Relaxed structures: Lu2CdS4

Biaxial strain was applied to Lu2CdS4 in the (001) plane. Positive strain is tensile. The atoms and the rest of the lattice relaxed, so that the only stress is the imposed one.

Lu2CdS4 (Fd-3m), relaxed in r2SCAN (VASP):
{"group": "Fd-3m", "origin": 2, "cell": {"a": 11.076}, "sites": [["Cd", "8a", 0.125, 0.125, 0.125], ["Lu", "16d", 0, 0, 0.5], ["S", "32e", 0.0082, 0.0082, 0.7418]]}

Lu2CdS4 (Fd-3m), relaxed in PBE (GPAW):
{"group": "Fd-3m", "origin": 2, "cell": {"a": 11.119}, "sites": [["Cd", "8b", 0.125, 0.125, 0.625], ["Lu", "16c", 0, 0, 0], ["S", "32e", 0.0083, 0.0083, 0.2417]]}

Lu2CdS4 (Fd-3m), -1.6% biaxial strain in the (001) plane, relaxed in r2SCAN (VASP):
{"group": "I4_1/amd", "origin": 2, "cell": {"a": 7.706, "c": 11.294}, "sites": [["Cd", "4b", 0, 0.25, 0.375], ["Lu", "8c", 0, 0, 0], ["S", "16h", 0, 0.0114, 0.7624]]}

Lu2CdS4 (Fd-3m), -1.6% biaxial strain in the (001) plane, relaxed in PBE (GPAW):
{"group": "I4_1/amd", "origin": 2, "cell": {"a": 7.737, "c": 11.332}, "sites": [["Cd", "4b", 0, 0.25, 0.375], ["Lu", "8c", 0, 0, 0], ["S", "16h", 0, 0.0117, 0.7623]]}

Lu2CdS4 (Fd-3m), -0.8% biaxial strain in the (001) plane, relaxed in r2SCAN (VASP):
{"group": "I4_1/amd", "origin": 2, "cell": {"a": 7.769, "c": 11.188}, "sites": [["Cd", "4b", 0, 0.25, 0.375], ["Lu", "8c", 0, 0, 0], ["S", "16h", 0, 0.0139, 0.7604]]}

Lu2CdS4 (Fd-3m), -0.8% biaxial strain in the (001) plane, relaxed in PBE (GPAW):
{"group": "I4_1/amd", "origin": 2, "cell": {"a": 7.8, "c": 11.227}, "sites": [["Cd", "4b", 0, 0.25, 0.375], ["Lu", "8c", 0, 0, 0], ["S", "16h", 0, 0.0141, 0.7603]]}

Lu2CdS4 (Fd-3m), +0.8% biaxial strain in the (001) plane, relaxed in r2SCAN (VASP):
{"group": "I4_1/amd", "origin": 2, "cell": {"a": 7.894, "c": 10.959}, "sites": [["Cd", "4b", 0, 0.25, 0.375], ["Lu", "8c", 0, 0, 0], ["S", "16h", 0, 0.0188, 0.7559]]}

Lu2CdS4 (Fd-3m), +0.8% biaxial strain in the (001) plane, relaxed in PBE (GPAW):
{"group": "I4_1/amd", "origin": 2, "cell": {"a": 7.926, "c": 11.009}, "sites": [["Cd", "4b", 0, 0.25, 0.375], ["Lu", "8c", 0, 0, 0], ["S", "16h", 0, 0.0189, 0.7561]]}

Lu2CdS4 (Fd-3m), +1.6% biaxial strain in the (001) plane, relaxed in r2SCAN (VASP):
{"group": "I4_1/amd", "origin": 2, "cell": {"a": 7.957, "c": 10.839}, "sites": [["Cd", "4b", 0, 0.25, 0.375], ["Lu", "8c", 0, 0, 0], ["S", "16h", 0, 0.0212, 0.7535]]}

Lu2CdS4 (Fd-3m), +1.6% biaxial strain in the (001) plane, relaxed in PBE (GPAW):
{"group": "I4_1/amd", "origin": 2, "cell": {"a": 7.988, "c": 10.897}, "sites": [["Cd", "4b", 0, 0.25, 0.375], ["Lu", "8c", 0, 0, 0], ["S", "16h", 0, 0.0212, 0.7539]]}

Lu2CdS4 (Fd-3m), +1.6% biaxial strain in the (001) plane, other dimensions held, relaxed in r2SCAN (VASP):
{"group": "I4_1/amd", "origin": 2, "cell": {"a": 7.957, "c": 11.076}, "sites": [["Cd", "4b", 0, 0.25, 0.375], ["Lu", "8c", 0, 0, 0], ["S", "16h", 0, 0.0192, 0.7568]]}

Lu2CdS4 (Fd-3m), +1.6% biaxial strain in the (001) plane, other dimensions held, relaxed in PBE (GPAW):
{"group": "I4_1/amd", "origin": 2, "cell": {"a": 7.988, "c": 11.119}, "sites": [["Cd", "4b", 0, 0.25, 0.375], ["Lu", "8c", 0, 0, 0], ["S", "16h", 0, 0.0194, 0.7569]]}
